Relaxed structures: LaH3

Films of LaH3 with (110) faces were cut to different thicknesses. Each has the bulk's composition, and bare surfaces. The in-plane lattice was held at the bulk's, and all atoms relaxed.

LaH3 (Fm-3m), relaxed in PBE (VASP):
{"group": "Fm-3m", "cell": {"a": 5.563}, "sites": [["H", "4b", 0, 0, 0.5], ["H", "8c", 0.25, 0.25, 0.25], ["La", "4a", 0, 0, 0]]}

The (110) surface of LaH3 (Fm-3m), 5.9 Å film, relaxed in PBE (VASP):
12
Lattice="3.9337 0 0 0 5.5631 0 0 0 16.9337" pbc="T T F"
H 0 1.495 6.371
H 0 4.069 6.371
La 1.967 2.782 6.642
H 1.967 0 6.934
La 0 0 8.467
H 1.967 1.539 8.467
H 0 2.782 8.467
H 1.967 4.024 8.467
H 1.967 0 10
La 1.967 2.782 10.292
H 0 1.495 10.563
H 0 4.069 10.563

The (110) surface of LaH3 (Fm-3m), 7.9 Å film, relaxed in PBE (VASP):
16
Lattice="3.9337 0 0 0 5.5631 0 0 0 18.9005" pbc="T T F"
H 0 1.501 6.264
H 0 4.062 6.264
La 1.967 2.782 6.702
H 1.967 0 6.86
La 0 0 8.245
H 0 2.782 8.177
H 1.967 1.468 8.602
H 1.967 4.095 8.602
H 0 1.314 10.298
H 0 4.249 10.298
H 1.967 0 10.724
La 1.967 2.782 10.656
H 0 2.782 12.04
La 0 0 12.198
H 1.967 1.281 12.636
H 1.967 4.283 12.636

The (110) surface of LaH3 (Fm-3m), 9.8 Å film, relaxed in PBE (VASP):
20
Lattice="3.9337 0 0 0 5.5631 0 0 0 20.8674" pbc="T T F"
H 0 1.502 6.324
H 0 4.061 6.324
La 1.967 2.782 6.678
H 1.967 0 6.869
La 0 0 8.348
H 0 2.782 8.311
H 1.967 1.45 8.513
H 1.967 4.113 8.513
H 1.967 0 10.434
H 0 1.383 10.434
La 1.967 2.782 10.434
H 0 4.181 10.434
H 1.967 1.45 12.354
H 1.967 4.113 12.354
La 0 0 12.519
H 0 2.782 12.556
H 1.967 0 13.999
La 1.967 2.782 14.189
H 0 1.502 14.543
H 0 4.061 14.543

The (110) surface of LaH3 (Fm-3m), 11.8 Å film, relaxed in PBE (VASP):
24
Lattice="3.9337 0 0 0 5.5631 0 0 0 22.8342" pbc="T T F"
H 0 1.501 6.223
H 0 4.062 6.223
La 1.967 2.782 6.65
H 1.967 0 6.822
H 0 2.782 8.139
La 0 0 8.224
H 1.967 1.453 8.546
H 1.967 4.11 8.546
H 0 1.353 10.269
H 0 4.21 10.269
La 1.967 2.782 10.554
H 1.967 0 10.72
H 0 2.782 12.114
La 0 0 12.281
H 1.967 1.428 12.566
H 1.967 4.135 12.566
H 0 1.329 14.288
H 0 4.234 14.288
La 1.967 2.782 14.611
H 1.967 0 14.695
H 0 2.782 16.012
La 0 0 16.184
H 1.967 1.28 16.611
H 1.967 4.283 16.611
